Relaxed structures: CrTiSiN

Biaxial strain was applied to CrTiSiN in the (0001) plane. Positive strain is tensile. The atoms and the rest of the lattice relaxed, so that the only stress is the imposed one.

CrTiSiN (R3m), -2% biaxial strain in the (0001) plane, spin-polarized, relaxed in PBEsol (GPAW):
{"group": "R3m", "cell": {"a": 2.843, "c": 19.019}, "sites": [["Cr", "3a", 0, 0, 0.026], ["N", "3a", 0, 0, 0.7449], ["Si", "3a", 0, 0, 0.254], ["Ti", "3a", 0, 0, 0.4751]]}

CrTiSiN (R3m), -1% biaxial strain in the (0001) plane, spin-polarized, relaxed in PBEsol (GPAW):
{"group": "R3m", "cell": {"a": 2.872, "c": 18.857}, "sites": [["Cr", "3a", 0, 0, 0.9737], ["N", "3a", 0, 0, 0.2552], ["Si", "3a", 0, 0, 0.7458], ["Ti", "3a", 0, 0, 0.5254]]}

CrTiSiN (R3m), +1% biaxial strain in the (0001) plane, spin-polarized, relaxed in PBEsol (GPAW):
{"group": "R3m", "cell": {"a": 2.93, "c": 18.541}, "sites": [["Cr", "3a", 0, 0, 0.9732], ["N", "3a", 0, 0, 0.2552], ["Si", "3a", 0, 0, 0.7453], ["Ti", "3a", 0, 0, 0.5262]]}

CrTiSiN (R3m), +2% biaxial strain in the (0001) plane, spin-polarized, relaxed in PBEsol (GPAW):
{"group": "R3m", "cell": {"a": 2.959, "c": 18.383}, "sites": [["Cr", "3a", 0, 0, 0.9729], ["N", "3a", 0, 0, 0.2553], ["Si", "3a", 0, 0, 0.7452], ["Ti", "3a", 0, 0, 0.5266]]}

CrTiSiN (R3m), +2% biaxial strain in the (0001) plane, other dimensions held, spin-polarized, relaxed in PBEsol (GPAW):
{"group": "R3m", "cell": {"a": 2.959, "c": 18.7}, "sites": [["Cr", "3a", 0, 0, 0.9726], ["N", "3a", 0, 0, 0.2553], ["Si", "3a", 0, 0, 0.7453], ["Ti", "3a", 0, 0, 0.5268]]}
